Relaxed structures: Zr5Pb3Te

In Zr5Pb3Te, one Zr atom in 20 (8-fold site) was replaced by Ti, Hf or Ta. All runs used one cell of 36 atoms, in which the atoms and the lattice relaxed.

Zr5Pb3Te (P63/mcm), relaxed in HSE06:
{"group": "P6_3/mcm", "cell": {"a": 8.8, "c": 6.167}, "sites": [["Pb", "6g", 0, 0.3898, 0.75], ["Te", "2b", 0, 0, 0], ["Zr", "4d", "1/3", "2/3", 0], ["Zr", "6g", 0, 0.2759, 0.25]]}

Ti substituting for Zr (8-fold site) in Zr5Pb3Te (P63/mcm), 1 in 20, relaxed in r2SCAN:
{"group": "P312", "cell": {"a": 8.833, "c": 12.34}, "sites": [["Pb", "6l", 0.0007, 0.3898, 0.3746], ["Pb", "6l", 0.004, 0.3923, 0.8775], ["Te", "1a", 0, 0, 0], ["Te", "1b", 0, 0, 0.5], ["Te", "2g", 0, 0, 0.2498], ["Ti", "1c", "1/3", "2/3", 0], ["Zr", "1d", "1/3", "2/3", 0.5], ["Zr", "1e", "2/3", "1/3", 0], ["Zr", "1f", "2/3", "1/3", 0.5], ["Zr", "2h", "1/3", "2/3", 0.2468], ["Zr", "2i", "2/3", "1/3", 0.2492], ["Zr", "6l", 0.2771, 0.0005, 0.6256], ["Zr", "6l", 0.2772, 0.0013, 0.125]]}

Ti substituting for Zr (8-fold site) in Zr5Pb3Te (P63/mcm), 1 in 20, relaxed in PBEsol:
{"group": "P312", "cell": {"a": 8.751, "c": 12.173}, "sites": [["Pb", "6l", 0.0005, 0.3887, 0.3747], ["Pb", "6l", 0.0041, 0.3914, 0.8775], ["Te", "1a", 0, 0, 0], ["Te", "1b", 0, 0, 0.5], ["Te", "2g", 0, 0, 0.2498], ["Ti", "1c", "1/3", "2/3", 0], ["Zr", "1d", "1/3", "2/3", 0.5], ["Zr", "1e", "2/3", "1/3", 0], ["Zr", "1f", "2/3", "1/3", 0.5], ["Zr", "2h", "1/3", "2/3", 0.2472], ["Zr", "2i", "2/3", "1/3", 0.2491], ["Zr", "6l", 0.2773, 0.0003, 0.6257], ["Zr", "6l", 0.2775, 0.0016, 0.1251]]}

Ti substituting for Zr (8-fold site) in Zr5Pb3Te (P63/mcm), 1 in 20, relaxed in HSE06:
{"group": "P312", "cell": {"a": 8.79, "c": 12.283}, "sites": [["Pb", "6l", 0.0009, 0.3902, 0.3746], ["Pb", "6l", 0.0035, 0.3923, 0.8773], ["Te", "1a", 0, 0, 0], ["Te", "1b", 0, 0, 0.5], ["Te", "2g", 0, 0, 0.2498], ["Ti", "1c", "1/3", "2/3", 0], ["Zr", "1d", "1/3", "2/3", 0.5], ["Zr", "1e", "2/3", "1/3", 0], ["Zr", "1f", "2/3", "1/3", 0.5], ["Zr", "2h", "1/3", "2/3", 0.2456], ["Zr", "2i", "2/3", "1/3", 0.2496], ["Zr", "6l", 0.2765, 0.0012, 0.1248], ["Zr", "6l", 0.2765, 0.0006, 0.6256]]}

Hf substituting for Zr (8-fold site) in Zr5Pb3Te (P63/mcm), 1 in 20, relaxed in r2SCAN:
{"group": "P312", "cell": {"a": 8.842, "c": 12.367}, "sites": [["Hf", "1c", "1/3", "2/3", 0], ["Pb", "6l", 0.0001, 0.3894, 0.375], ["Pb", "6l", 0.0002, 0.3895, 0.8754], ["Te", "1a", 0, 0, 0], ["Te", "1b", 0, 0, 0.5], ["Te", "2g", 0, 0, 0.2498], ["Zr", "1d", "1/3", "2/3", 0.5], ["Zr", "1e", "2/3", "1/3", 0], ["Zr", "1f", "2/3", "1/3", 0.5], ["Zr", "2h", "1/3", "2/3", 0.2493], ["Zr", "2i", "2/3", "1/3", 0.2499], ["Zr", "6l", 0.0006, 0.2771, 0.1246], ["Zr", "6l", 0.2767, 0.0001, 0.6253]]}

Hf substituting for Zr (8-fold site) in Zr5Pb3Te (P63/mcm), 1 in 20, relaxed in PBEsol:
{"group": "P312", "cell": {"a": 8.761, "c": 12.199}, "sites": [["Hf", "1c", "1/3", "2/3", 0], ["Pb", "6l", 0.0001, 0.3884, 0.3751], ["Pb", "6l", 0.3884, 0, 0.8752], ["Te", "1a", 0, 0, 0], ["Te", "1b", 0, 0, 0.5], ["Te", "2g", 0, 0, 0.2498], ["Zr", "1d", "1/3", "2/3", 0.5], ["Zr", "1e", "2/3", "1/3", 0], ["Zr", "1f", "2/3", "1/3", 0.5], ["Zr", "2h", "1/3", "2/3", 0.2494], ["Zr", "2i", "2/3", "1/3", 0.25], ["Zr", "6l", 0.0005, 0.2773, 0.1247], ["Zr", "6l", 0.277, 0.0001, 0.6252]]}

Hf substituting for Zr (8-fold site) in Zr5Pb3Te (P63/mcm), 1 in 20, relaxed in HSE06:
{"group": "P312", "cell": {"a": 8.799, "c": 12.321}, "sites": [["Hf", "1c", "1/3", "2/3", 0], ["Pb", "6l", 0.0001, 0.3897, 0.3751], ["Pb", "6l", 0.3897, 0, 0.8752], ["Te", "1a", 0, 0, 0], ["Te", "1b", 0, 0, 0.5], ["Te", "2g", 0, 0, 0.2498], ["Zr", "1d", "1/3", "2/3", 0.5], ["Zr", "1e", "2/3", "1/3", 0], ["Zr", "1f", "2/3", "1/3", 0.5], ["Zr", "2h", "1/3", "2/3", 0.2497], ["Zr", "2i", "2/3", "1/3", 0.2499], ["Zr", "6l", 0.0005, 0.2764, 0.1246], ["Zr", "6l", 0.276, 0, 0.6253]]}

Ta substituting for Zr (8-fold site) in Zr5Pb3Te (P63/mcm), 1 in 20, relaxed in r2SCAN:
{"group": "P312", "cell": {"a": 8.834, "c": 12.318}, "sites": [["Pb", "6l", 0.0013, 0.3902, 0.3743], ["Pb", "6l", 0.3896, 0.0002, 0.8766], ["Ta", "1c", "1/3", "2/3", 0], ["Te", "1a", 0, 0, 0], ["Te", "1b", 0, 0, 0.5], ["Te", "2g", 0, 0, 0.2489], ["Zr", "1d", "1/3", "2/3", 0.5], ["Zr", "1e", "2/3", "1/3", 0], ["Zr", "1f", "2/3", "1/3", 0.5], ["Zr", "2h", "1/3", "2/3", 0.2436], ["Zr", "2i", "2/3", "1/3", 0.2499], ["Zr", "6l", 0.0037, 0.2794, 0.1232], ["Zr", "6l", 0.2764, 0, 0.6257]]}

Ta substituting for Zr (8-fold site) in Zr5Pb3Te (P63/mcm), 1 in 20, relaxed in PBEsol:
{"group": "P312", "cell": {"a": 8.751, "c": 12.157}, "sites": [["Pb", "6l", 0, 0.3886, 0.8765], ["Pb", "6l", 0.0011, 0.389, 0.3744], ["Ta", "1c", "1/3", "2/3", 0], ["Te", "1a", 0, 0, 0], ["Te", "1b", 0, 0, 0.5], ["Te", "2g", 0, 0, 0.2492], ["Zr", "1d", "1/3", "2/3", 0.5], ["Zr", "1e", "2/3", "1/3", 0], ["Zr", "1f", "2/3", "1/3", 0.5], ["Zr", "2h", "1/3", "2/3", 0.2444], ["Zr", "2i", "2/3", "1/3", 0.2498], ["Zr", "6l", 0.0029, 0.279, 0.1235], ["Zr", "6l", 0.2768, 0, 0.6256]]}

Ta substituting for Zr (8-fold site) in Zr5Pb3Te (P63/mcm), 1 in 20, relaxed in HSE06:
{"group": "P312", "cell": {"a": 8.788, "c": 12.273}, "sites": [["Pb", "6l", 0.0013, 0.3907, 0.3744], ["Pb", "6l", 0.3902, 0.0002, 0.8765], ["Ta", "1c", "1/3", "2/3", 0], ["Te", "1a", 0, 0, 0], ["Te", "1b", 0, 0, 0.5], ["Te", "2g", 0, 0, 0.2489], ["Zr", "1d", "1/3", "2/3", 0.5], ["Zr", "1e", "2/3", "1/3", 0], ["Zr", "1f", "2/3", "1/3", 0.5], ["Zr", "2h", "1/3", "2/3", 0.2438], ["Zr", "2i", "2/3", "1/3", 0.2499], ["Zr", "6l", 0, 0.2755, 0.6256], ["Zr", "6l", 0.0035, 0.2783, 0.1233]]}
